Relaxed structures: Li2Te

Hydrostatic pressure was applied to Li2Te. The atoms and the lattice relaxed at each pressure.

Li2Te (Fm-3m), relaxed in RPBE (ABINIT):
{"group": "Fm-3m", "cell": {"a": 6.602}, "sites": [["Li", "8c", 0.25, 0.25, 0.25], ["Te", "4a", 0, 0, 0]]}

Li2Te (Fm-3m), at 0.5 GPa, relaxed in r2SCAN (VASP):
{"group": "Fm-3m", "cell": {"a": 6.465}, "sites": [["Li", "8c", 0.25, 0.25, 0.25], ["Te", "4a", 0, 0, 0]]}

Li2Te (Fm-3m), at 0.5 GPa, relaxed in RPBE (ABINIT):
{"group": "Fm-3m", "cell": {"a": 6.559}, "sites": [["Li", "8c", 0.25, 0.25, 0.25], ["Te", "4a", 0, 0, 0]]}

Li2Te (Fm-3m), at 1 GPa, relaxed in r2SCAN (VASP):
{"group": "Fm-3m", "cell": {"a": 6.423}, "sites": [["Li", "8c", 0.25, 0.25, 0.25], ["Te", "4a", 0, 0, 0]]}

Li2Te (Fm-3m), at 1 GPa, relaxed in RPBE (ABINIT):
{"group": "Fm-3m", "cell": {"a": 6.519}, "sites": [["Li", "8c", 0.25, 0.25, 0.25], ["Te", "4a", 0, 0, 0]]}

Li2Te (Fm-3m), at 2 GPa, relaxed in r2SCAN (VASP):
{"group": "Fm-3m", "cell": {"a": 6.362}, "sites": [["Li", "8c", 0.25, 0.25, 0.25], ["Te", "4a", 0, 0, 0]]}

Li2Te (Fm-3m), at 2 GPa, relaxed in RPBE (ABINIT):
{"group": "Fm-3m", "cell": {"a": 6.447}, "sites": [["Li", "8c", 0.25, 0.25, 0.25], ["Te", "4a", 0, 0, 0]]}
